Relaxed structures: InGaAlP3

One point defect at a time was put into InGaAlP3: P-on-In antisite (site 1 of 2); P interstitial. The perfect cell has 24 atoms. Its lattice was held, and the atoms relaxed.

InGaAlP3 (P1), relaxed in r2SCAN (VASP):
24
Lattice="0 7.9173 0 2.2916 -3.9587 -6.4852 -10.2905 1.9793 0.0077" pbc="T T T"
Al -4.579 0 -6.478
Al -4.579 3.959 -6.478
P -5.593 -1.979 -5.626
P 1.155 -1.979 -5.552
P -2.41 0 -5.618
P -5.593 1.979 -5.626
P 1.155 1.98 -5.552
P -2.41 3.959 -5.618
Ga -2.303 0 -3.275
Ga -2.303 3.959 -3.275
Al -5.714 1.979 -3.235
Ga -9.13 3.957 -3.209
Al -5.714 5.938 -3.235
Ga -9.13 7.916 -3.209
P -0.014 -0.001 -2.545
P -3.425 1.98 -2.528
P -0.014 3.958 -2.545
P -3.425 5.938 -2.528
P -6.847 3.959 -2.407
P -6.847 7.917 -2.407
In -10.248 1.98 -0.008
In -3.457 1.979 -0.002
In -10.248 5.938 -0.008
In -3.457 5.938 -0.002

InGaAlP3 (P1), relaxed in PBEsol (VASP):
24
Lattice="0 7.9088 0 2.2867 -3.9544 -6.4747 -10.2671 1.9772 0.0082" pbc="T T T"
P -2.4 0 -5.605
P -5.582 1.976 -5.617
P -2.4 3.954 -5.605
P -5.582 5.931 -5.617
P 1.153 -1.977 -5.545
P 1.153 1.978 -5.545
Ga -2.295 0.001 -3.264
Ga -2.295 3.955 -3.264
Al -5.703 1.977 -3.228
Ga -9.111 3.954 -3.204
Al -5.703 5.931 -3.228
Ga -9.111 7.909 -3.204
P -0.012 0 -2.542
P -3.413 1.978 -2.522
P -0.012 3.955 -2.542
P -3.413 5.932 -2.522
P -6.837 3.954 -2.406
P -6.837 7.908 -2.406
In -10.225 1.977 -0.01
In -3.45 1.977 -0.002
Al -6.857 3.954 0.004
In -10.225 5.932 -0.01
In -3.45 5.932 -0.002
Al -6.857 7.908 0.004

A neutral P-on-In antisite (site 1 of 2) in InGaAlP3 (P1), 24-atom cell, relaxed in r2SCAN (VASP):
24
Lattice="0 7.9173 0 2.2916 -3.9587 -6.4852 -10.2905 1.9793 0.0077" pbc="T T T"
P -7.893 -1.977 -6.47
Al -4.667 -0.017 -6.473
In -1.143 2.023 -6.465
In -1.062 -2.02 -6.449
In -8.013 1.986 -6.375
Al -4.648 3.971 -6.401
P -2.447 -0.031 -5.715
P -5.618 1.97 -5.554
P 1.295 2.242 -5.566
P -2.445 3.99 -5.571
P -5.832 5.941 -5.554
P 1.342 -2.235 -5.533
Ga -2.283 -0.003 -3.366
P 0.06 -0.004 -3.37
Al -5.707 1.971 -3.16
Ga -9.131 4.011 -3.196
Ga -2.315 3.959 -3.227
Ga -9.111 7.868 -3.16
Al -5.749 5.944 -3.132
P -3.396 1.949 -2.504
P -3.424 5.964 -2.529
P -6.879 3.95 -2.373
P -0.04 3.96 -2.449
P -6.859 7.926 -2.313

A neutral P-on-In antisite (site 1 of 2) in InGaAlP3 (P1), 24-atom cell, relaxed in PBEsol (VASP):
24
Lattice="0 7.9088 0 2.2867 -3.9544 -6.4747 -10.2671 1.9772 0.0082" pbc="T T T"
Al -4.663 -0.021 -6.461
In -1.145 2.017 -6.453
In -1.055 -2.016 -6.428
Al -4.642 3.97 -6.385
In -8.013 1.986 -6.341
P -2.439 -0.033 -5.701
P 1.282 2.245 -5.558
P -2.436 3.986 -5.556
P -5.834 5.935 -5.555
P 1.337 -2.237 -5.519
P -5.612 1.967 -5.542
Ga -2.273 -0.003 -3.353
P 0.076 -0.004 -3.44
Al -5.688 1.969 -3.151
Ga -9.105 4.017 -3.18
Ga -2.303 3.953 -3.215
Al -5.735 5.939 -3.13
Ga -9.086 7.854 -3.138
P -3.377 1.946 -2.489
P -3.408 5.957 -2.523
P -6.86 3.946 -2.37
P -0.039 3.956 -2.426
P -6.84 7.918 -2.306
P -10.171 1.979 -0.031

A neutral P interstitial in InGaAlP3 (P1), 24-atom cell, spin-polarized, relaxed in r2SCAN (VASP):
25
Lattice="0 7.9173 0 2.2916 -3.9587 -6.4852 -10.2905 1.9793 0.0077" pbc="T T T"
Al -4.566 -0.001 -6.394
In -1.185 1.978 -6.377
In -7.989 1.982 -6.327
In -7.992 5.955 -6.348
Al -4.516 3.959 -6.071
P 0.972 -1.97 -5.576
P -5.602 1.971 -5.571
P -2.43 0.001 -5.508
P -5.598 5.949 -5.524
P 1.135 1.989 -5.424
P -2.325 3.942 -5.344
P -7.231 0.035 -3.375
Ga -2.361 0.008 -3.158
Al -5.714 1.992 -3.208
Ga 0.777 5.988 -3.233
Ga -2.193 3.919 -3.054
Ga -9.116 3.965 -3.096
Al -5.624 5.911 -3.134
P -3.458 2.005 -2.49
P -0.108 0.073 -2.41
P 0.026 3.938 -2.363
P -3.343 5.874 -2.413
P -6.84 3.95 -2.317
P -5.942 7.864 -1.704
In -3.615 1.958 -0.002

A neutral P interstitial in InGaAlP3 (P1), 24-atom cell, spin-polarized, relaxed in PBEsol (VASP) (doubtful):
25
Lattice="0 7.9088 0 2.2867 -3.9544 -6.4747 -10.2671 1.9772 0.0082" pbc="T T T"
Al -4.56 -0.008 -6.393
In -1.197 1.968 -6.374
In -7.987 1.967 -6.301
In -7.988 5.949 -6.324
Al -4.512 3.96 -6.103
P -5.598 1.966 -5.574
P 0.967 -1.974 -5.524
P -2.426 -0.01 -5.494
P -5.597 5.939 -5.536
P 1.116 1.983 -5.415
P -2.325 3.928 -5.336
P -7.178 0.013 -3.403
Al -5.706 2.015 -3.206
Al -5.63 5.903 -3.151
Ga 0.803 6.008 -3.177
Ga -2.373 -0.004 -3.147
Ga -9.108 3.965 -3.088
Ga -2.168 3.918 -3.048
P -3.445 2.005 -2.484
P -0.126 0.09 -2.388
P -3.348 5.851 -2.414
P 0.044 3.944 -2.342
P -6.84 3.953 -2.321
P -5.832 7.881 -1.714
In -3.606 1.945 0.003
